Computed properties of MgCd3TeS3 (Cm)

This crystal was modelled from MgCd3Te4 (I-42m) by replacing 75% of the Te by S in an ordered pattern.

Method
We optimised the atoms and lattice with plane-wave HSE06 in our DFT code, keeping the symmetry. For comparison we relaxed it with r2SCAN (our DFT code) and the machine-learned potential PET-MAD-S 1.6.

Computing times, on virtual CPUs of a shared AMD EPYC server
Method | k-points | One run
HSE06 (our DFT code) | 4×4×4 | 1.8 min on 2 CPUs
r2SCAN (our DFT code) | 6×6×6 | 2.3 min on 1 CPU
HSEsol (our DFT code) | 3×3×3 | 80 s on 1 CPU
G0W0@PBEsol (VASP) | 3×3×3 | not given
evGW@r2SCAN (VASP) | 2×2×2 | not given
PET-MAD-S 1.6 | n/a | under 1 s on 1 CPU
One run is the wall time to compute the 8-atom cell from scratch, at fixed geometry with those k-points, plus any analysis of its bands, orbitals and charges, which differs between methods. Semilocal runs correct the energies, forces and stresses of HSE06 (our DFT code) and HSEsol (our DFT code) for a coarse k-mesh, and a single run's time leaves them out.

Spin-orbit coupling is left out of the properties listed below, though the crystal holds Te. The formation energy's elemental references include the S8 molecule.

Structure
data_MgCd3TeS3
_symmetry_space_group_name_H-M 'Cm'
_symmetry_Int_Tables_number 8
_cell_length_a 8.516
_cell_length_b 8.493
_cell_length_c 7.314
_cell_angle_alpha 90
_cell_angle_beta 125.28
_cell_angle_gamma 90
loop_
_atom_site_label
_atom_site_fract_x
_atom_site_fract_y
_atom_site_fract_z
Mg1 0.0327 0 0.0214
Cd1 0.4876 0 0.0099
Cd2 0.4903 0.2672 0.4848
S1 0.1207 0 0.7558
S2 0.1216 0.2445 0.244
Te1 0.6352 0 0.7553

Properties
Method | Band gap (eV) | Formation energy (eV/atom) | Volume per atom (Å³) | Bulk modulus (GPa)
HSE06 | 2.23 | −0.889 | 26.99 | n/a
r2SCAN | 1.77 | −0.925 | 26.92 | n/a
PET-MAD-S 1.6 | n/a | −0.933 | 26.89 | 53

In HSE06 the gap is direct. evGW@r2SCAN tends to overestimate gaps. The self-consistent evGW@r2SCAN in the program VASP gives a band gap of 2.67 eV.

Stability
At 0 K, HSE06 finds no imaginary vibration at the zone centre. Its HSE06 energy of mixing from MgCd3Te4 and MgCd3S4 in the I-42m structure is +25 meV/atom.